Trigonal Mg4CdSnO6 from first principles

This crystal was derived from Mg4CdZnO6 (P-3m1; itself made from Mg2ZnO3 by substitution) by replacing Zn by Sn.

The geometry is from PBEsol (VASP, 520 eV cutoff) under symmetry constraints. Single-point runs followed with the hybrid HSE06@PBE (GPAW). Values from the machine-learned potential PET-OMat-S follow a separate relaxation.

Computing times, on virtual CPUs of a shared server
Method | k-points | One run
PBEsol (VASP) | 13×13×2 | not given
TASK (GPAW) | 13×13×2 | 3.8 min on 6 CPUs
HSE06@PBE (GPAW) | 7×7×1 | 4.1 min on 4 CPUs
PET-OMat-S | n/a | under 1 s on 1 CPU
One run is the wall time to compute the 12-atom cell from scratch, at fixed geometry with those k-points, plus any analysis of its bands, orbitals and charges, which differs between methods.

A machine-learned potential finds that this structure, once disturbed, distorts and gains at least 79 meV per atom. The HSE06@PBE k-mesh misses a band edge, which was reached by a step of 0.38 eV along the PBEsol bands.

The crystal is trigonal (P-3m1). Its primitive cell in extended XYZ format, in Å:
12
Lattice="3.094 0 0 -1.547 2.6795 0 0 0 15.8559" pbc="T T T"
O 0 1.786 1.749
O 1.547 0.893 6.427
O 0 0 4.084
O 0 1.786 9.429
O 1.547 0.893 14.107
O 0 0 11.772
Mg 0 1.786 5.285
Mg 1.547 0.893 2.883
Mg 0 1.786 12.973
Mg 1.547 0.893 10.571
Sn 0 0 0
Cd 0 0 7.928

Mg has 6 O at 2.12 to 2.15 Å; Cd has 6 O at 2.33 Å; Sn has 6 O at 2.50 Å.

At 0 K, PET-OMat-S finds it unstable, with imaginary vibration at the zone centre (down to 57i cm⁻¹).

Property | Method and value
Band gap (eV) | PBEsol gives 0.72, HSE06@PBE gives 1.26
Formation energy (eV/atom) | PBEsol gives −2.137
Volume per atom (Å³) | PBEsol gives 10.95, PET-OMat-S gives 11.34
Bulk modulus (GPa) | PET-OMat-S gives 130
Harmonic-mean electron mass (m_e) | PBEsol gives 0.784
Harmonic-mean hole mass (m_e) | PBEsol gives 1.81

In PBEsol the gap is indirect; the valence edge is mainly O p and Sn s; the conduction edge is mainly O p and Sn p.